Crystal record: Al3Sb2Bi (I-4m2)

The starting structure is that of AlSb (F-43m), with 1/3 of the Sb replaced by Bi in one ordered arrangement.

PBE: plane-wave DFT (VASP), gave the structure
HSE06@PBE: hybrid DFT (GPAW), at the PBE geometry
PET-OMat-S: machine-learned potential, relaxed for itself
r2SCAN: meta-GGA DFT (GPAW), at the PBE geometry

Computing times, on virtual CPUs of a shared server
Method | k-points | One run
PBE (VASP) | 5×5×5 | not given
r2SCAN (GPAW) | 5×5×5 | 5.4 min on 6 CPUs
HSE06@PBE (GPAW) | 3×3×3 | 3.4 min on 2 CPUs
PET-OMat-S | n/a | under 1 s on 1 CPU
One run is the wall time to compute the 6-atom cell from scratch, at fixed geometry with those k-points, plus any analysis of its bands, orbitals and charges, which differs between methods.

Spin-orbit coupling is left out of the properties listed below, though the crystal holds Bi.

The crystal is tetragonal (I-4m2). Its primitive cell in POSCAR format:
Al3Sb2Bi
1.0
0 -4.4633 0
-4.4633 0 0
2.2316 -2.2316 -9.3989
Al Sb Bi
3 2 1
Direct
0.8364 0.1636 0.3273
0.1636 0.8364 0.6727
0.5 0.5 0
0.0818 0.4182 0.8364
0.4182 0.0818 0.1636
0.75 0.75 0.5

Band gap (eV): PBE gives 0.62, HSE06@PBE gives 1.22, r2SCAN gives 1.15
Formation energy (eV/atom): PBE gives −0.080, PET-OMat-S gives −0.060
Volume per atom (Å³): PBE gives 31.21, PET-OMat-S gives 31.28
Bulk modulus (GPa): PBE gives 46, PET-OMat-S gives 45
Harmonic-mean electron mass (m_e): PBE gives 0.039
Harmonic-mean hole mass (m_e): PBE gives 0.10
Shear modulus (GPa): PBE gives 27, PET-OMat-S gives 26
Highest TO phonon at Γ (cm⁻¹): PBE gives 316, PET-OMat-S gives 318

In PBE the gap is direct; the valence edge is mainly Sb p and Bi p; the conduction edge is mainly Al s and Sb s.

At 0 K, PBE finds no imaginary vibration at the zone centre.